Magnetic moments of CaMn2Al2O7 (C2/c)

The starting structure is that of CaAl4O7 (C2/c), with the Al on one of its sites replaced by Mn.

VASP relaxed the atoms and the lattice in PBE+U, with PBE PAW potentials (O, Al, Ca_pv, Mn_pv), a 520 eV cutoff, Gaussian smearing of 0.05 eV, U = 3.9 eV on Mn d and 3×3×4 k-points along the computed cell's own vectors. r2SCAN was run once at that geometry, with no U, from the same starting spins. The spins are collinear and spin–orbit coupling is left out, so no moment has an orbital part. An atom's moment is the part within a sphere round it, so the atoms' moments needn't add up to the cell's. In a test, such moments on V to Ni lay typically 0.2 to 0.4 μB from measured ordered moments. In a test, a search of spin orders like the one below ended with antiparallel spins for three in four known antiferromagnets, and with parallel ones for seven in eight ferromagnets.

Computing times, on virtual CPUs of a shared Intel Xeon server
Method | k-points | Work | Runs | Total CPU time
PBE+U (VASP) | 3×3×4 | 1 cell of 24 atoms, relaxed | 6 | 2.7 h
r2SCAN (VASP) | 3×3×4 | 1 cell of 24 atoms, fixed geometry | 1 | 72 min
A total includes any relaxation, mostly from another method's geometry, and further runs for band edges, spin states, other properties or references, whose cells and meshes can differ.

A machine-learned potential finds that the relaxed structure, once disturbed, distorts and gains about 53 meV per atom or more. The PBE+U formation energy is against the pure elements, each relaxed by the same method but with no U on Mn. It includes the fitted corrections of Wang et al. (2021) that the Materials Project uses: −0.687 eV for each O and −1.668 eV for each Mn. In a test on known compounds, such values lay typically 0.05 eV per atom from measured enthalpies, and over 0.18 in one case of ten. It doesn't show whether the crystal is stable against other compounds.

The crystal is monoclinic, C2/c (No. 15), with a = 13.410 Å, b = 8.944 Å, c = 5.688 Å, β = 103.2°. These and the sites are of the conventional cell, and the computed one has 24 atoms.

Element | Site | Position | Spin moment in PBE+U (μB) | Spin moment in r2SCAN (μB)
O | 8f | 0.1835, 0.4600, 0.0456 | 0.01 | 0.04
O | 8f | 0.1020, 0.7491, 0.1424 | −0.02 | 0.02
O | 8f | 0.1273, 0.0793, 0.1102 | −0.04 | 0.02
O | 4e | 0, 0.4660, 1/4 | −0.01 | 0.00
Al | 8f | 0.3853, 0.0601, 0.2665 | 0.01 | 0.01
Ca | 4e | 0, 0.2051, 1/4 | 0.02 | 0.02
Mn | 8f | 0.3294, 0.4090, 0.1786 | 3.87 | 3.70

Net spin moment of the 24-atom cell: PBE+U gives 16.00 μB, r2SCAN gives 15.99 μB
Formation energy: PBE+U gives −2.730 eV/atom
Volume: PBE+U gives 13.84 Å³ per atom

In PBE+U the state given has parallel spins, and a gap at the computed k-points. Its spins started with sizes of 5 μB on Mn. The crystal was first relaxed from a start with parallel spins, and two other patterns of signs were then tried at that geometry. The first state is the one given. The nearest other had antiparallel spins that cancel, and lay within 1 meV per atom of Mn of it, above or below. So small a difference leaves the true order open. The relaxation kept the symmetry of the atoms and their starting spins. Any distortions of under 0.02 Å were then averaged out.